Relaxed structures: OsBC

In OsBC, every Os atom was replaced by Fe, Ru, Re or Ir. Each began in the structure of OsBC, and the atoms and the lattice relaxed within its symmetry.

FeBC (P63mc), held on the lattice of OsBC, spin-polarized, relaxed in PBE (GPAW):
{"group": "P6_3mc", "cell": {"a": 2.762, "c": 8.006}, "sites": [["B", "2b", "1/3", "2/3", 0.5162], ["C", "2b", "1/3", "2/3", 0.9866], ["Fe", "2b", "1/3", "2/3", 0.2472]]}
